BaSr2Cr6O12 (P-6)

The starting structure is that of BaSr2In6O12 (P3), with In replaced by Cr.

VASP relaxed the atoms and the lattice in PBE+U, with PBE PAW potentials (O, Cr_pv, Sr_sv, Ba_sv_GW), a 520 eV cutoff, Gaussian smearing of 0.05 eV, U = 3.7 eV on Cr d and 3×3×7 k-points along the computed cell's own vectors. r2SCAN was run once at that geometry, with no U, from the same starting spins. Its potential for Cr has the 3p shell in the core. The spins are collinear and spin–orbit coupling is left out, so no moment has an orbital part. An atom's moment is the part within a sphere round it, so the atoms' moments needn't add up to the cell's. In a test, such moments on V to Ni lay typically 0.2 to 0.4 μB from measured ordered moments. In a test, a search of spin orders like the one below ended with antiparallel spins for three in four known antiferromagnets, and with parallel ones for seven in eight ferromagnets.

Computing times, on virtual CPUs of a shared Intel Xeon server
Method | k-points | Work | Runs | Total CPU time
PBE+U (VASP) | 3×3×7 | 1 cell of 21 atoms, relaxed | 4 | 58 min
r2SCAN (VASP) | 3×3×7 | 1 cell of 21 atoms, fixed geometry | 1 | 27 min
A total includes any relaxation, mostly from another method's geometry, and further runs for band edges, spin states, other properties or references, whose cells and meshes can differ.

The PBE+U formation energy is against the pure elements, each relaxed by the same method but with no U on Cr. It includes the fitted corrections of Wang et al. (2021) that the Materials Project uses: −0.687 eV for each O and −1.999 eV for each Cr. In a test on known compounds, such values lay typically 0.05 eV per atom from measured enthalpies, and over 0.18 in one case of ten. It doesn't show whether the crystal is stable against other compounds.

Property | Method and value
Net spin moment of the 21-atom cell | PBE+U gives 18.00 μB, r2SCAN gives 17.99 μB
Formation energy | PBE+U gives −2.543 eV/atom
Volume | PBE+U gives 11.80 Å³ per atom

In PBE+U the state given has parallel spins, and a gap at the computed k-points. Its spins started with sizes of 4 μB on Cr. The crystal was first relaxed from a start with parallel spins, and two other patterns of signs were then tried at that geometry. The first state is the one given. The nearest other had antiparallel spins that don't cancel, with a net moment of 6.00 μB for this cell, and lay within 1 meV per atom of Cr of it, above or below. So small a difference leaves the true order open. The relaxation kept the symmetry of the atoms and their starting spins. Any distortions of under 0.02 Å were then averaged out. The crystal started in the space group P3 and ended in P-6.

The crystal is hexagonal, P-6 (No. 174), with a = 9.556 Å, c = 3.135 Å. These and the sites are of the conventional cell, and the computed one has 21 atoms.

Element | Site | Position | Spin moment in PBE+U (μB) | Spin moment in r2SCAN (μB)
O | 3j | 0.1158, 0.5157, 0 | −0.06 | −0.03
O | 3k | 0.5984, 0.1124, 1/2 | −0.06 | −0.03
O | 3j | 0.3198, 0.1158, 0 | −0.03 | 0.00
O | 3k | 0.1917, 0.2971, 1/2 | −0.03 | 0.00
Cr | 3j | 0.6515, 0.0071, 0 | 2.99 | 2.93
Cr | 3k | 0.0053, 0.3559, 1/2 | 2.98 | 2.93
Sr | 1e | 2/3, 1/3, 0 | 0.00 | 0.00
Sr | 1d | 1/3, 2/3, 1/2 | 0.00 | 0.00
Ba | 1a | 0, 0, 0 | 0.01 | 0.01